Crystal record: Mg6AlSn (P-6m2)

Mg6AlSn was built from Mg3Sn (P-3) by replacing 50% of the Sn by Al in an ordered pattern.

We optimised the atoms and lattice with plane-wave PBE in our DFT code, keeping the symmetry. For comparison we relaxed it with the machine-learned potential PET-MAD-S 1.6, r2SCAN (VASP) and revPBE+D3(BJ) (VASP).

Computing times, on virtual CPUs of a shared Intel Xeon (Granite Rapids) server
Method | k-points | One run
PBE (our DFT code) | 7×7×8 | 92 s on 1 CPU
revPBE+D3(BJ) (VASP) | 7×7×8 | not given
r2SCAN (VASP) | 7×7×8 | not given
PET-MAD-S 1.6 | n/a | under 1 s on 1 CPU
One run is the wall time to compute the 8-atom cell from scratch, at fixed geometry with those k-points, plus any analysis of its bands, orbitals and charges, which differs between methods.

The density of states is a broadened average over interpolated bands, and can be 20% or more from the value at the Fermi level itself. PBE: This metal's shear constants change too much with the k-mesh or smearing to give.

The crystal is hexagonal (P-6m2). Its primitive cell in extended XYZ format, in Å:
8
Lattice="6.2663 0 0 -3.1332 5.4268 0 0 0 5.1555" pbc="T T T"
Mg 3.133 3.632 3.867
Mg 1.554 0.897 3.867
Mg 4.712 0.897 3.867
Mg 0 1.845 1.289
Mg 1.536 4.504 1.289
Mg -1.536 4.504 1.289
Al 0 3.618 3.867
Sn 3.133 1.809 1.289

Property | PBE | PET-MAD-S 1.6 | r2SCAN | revPBE+D3(BJ)
Formation energy (eV/atom) | −0.051 | −0.058 | −0.045 | −0.078
Volume per atom (Å³) | 21.92 | 21.38 | 21.34 | 20.26
Bulk modulus (GPa) | 43 | 44 | n/a | n/a
Density of states within 0.4 eV of E_F (states/eV per atom) | 0.41 | n/a | 0.37 | 0.39

It has no band gap in PBE.

At 0 K, PBE finds no imaginary vibration at the zone centre.